ScHf2Zr2 (C2/m)

ScHf2Zr2 was derived from ScZr4 (I4/m) by replacing 50% of the Zr by Hf in an ordered pattern.

r2SCAN: meta-GGA DFT (our DFT code), gave the structure
HSE06: hybrid DFT (our DFT code), relaxed for itself
PBEsol: plane-wave DFT (our DFT code), relaxed for itself
PET-OMAD-S: machine-learned potential, relaxed for itself

Computing times, on virtual CPUs of a shared AMD EPYC server
Method | k-points | One run
r2SCAN (our DFT code) | 10×10×10 | 2.7 min on 1 CPU
r2SCAN (VASP) | 10×10×10 | not given
PBEsol (our DFT code) | 10×10×10 | 1.7 min on 1 CPU
r2SCAN+rVV10 (our DFT code) | 10×10×10 | 1.8 min on 1 CPU
TM (VASP) | 10×10×10 | not given
HSE06 (our DFT code) | 8×8×8 | 2.2 min on 8 CPUs
PET-OMAD-S | n/a | under 1 s on 1 CPU
One run is the wall time to compute the 5-atom cell from scratch, at fixed geometry with those k-points, plus any analysis of its bands, orbitals and charges, which differs between methods.

HSE06 tends to make a metal's bands too wide and its moments too large, so a GGA is often nearer to measurement. The density of states is a broadened average over interpolated bands, and can be 20% or more from the value at the Fermi level itself.

The crystal is monoclinic (C2/m). Its primitive cell in POSCAR format:
ScHf2Zr2
1.0
-3.6085 3.5845 2.2487
3.6085 -3.5845 2.2487
3.5723 3.5482 -2.2487
Sc Zr Hf
1 2 2
Direct
0 0 0
0.1987 0.4038 0.6025
0.8013 0.5962 0.3975
0.6036 0.1976 0.8013
0.3964 0.8024 0.1987

At 0 K, r2SCAN finds no imaginary vibration at the zone centre. In r2SCAN it is unstable against its elements.

Property | Method and value
Formation energy (eV/atom) | r2SCAN gives 0.069, HSE06 gives 0.094, PBEsol gives 0.045, PET-OMAD-S gives 0.027
Volume per atom (Å³) | r2SCAN gives 23.03, HSE06 gives 23.41, PBEsol gives 21.99, PET-OMAD-S gives 21.94
Bulk modulus (GPa) | PBEsol gives 91, PET-OMAD-S gives 88
Density of states within 0.4 eV of E_F (states/eV per atom) | r2SCAN gives 1.35, HSE06 gives 1.08, PBEsol gives 1.39
Shear modulus (GPa) | PBEsol gives 39, PET-OMAD-S gives 28
Debye temperature from elasticity (K) | PBEsol gives 249, PET-OMAD-S gives 213

It has no band gap in r2SCAN, and the states at the Fermi level are mainly Zr d and Hf d. It has none in HSE06 either.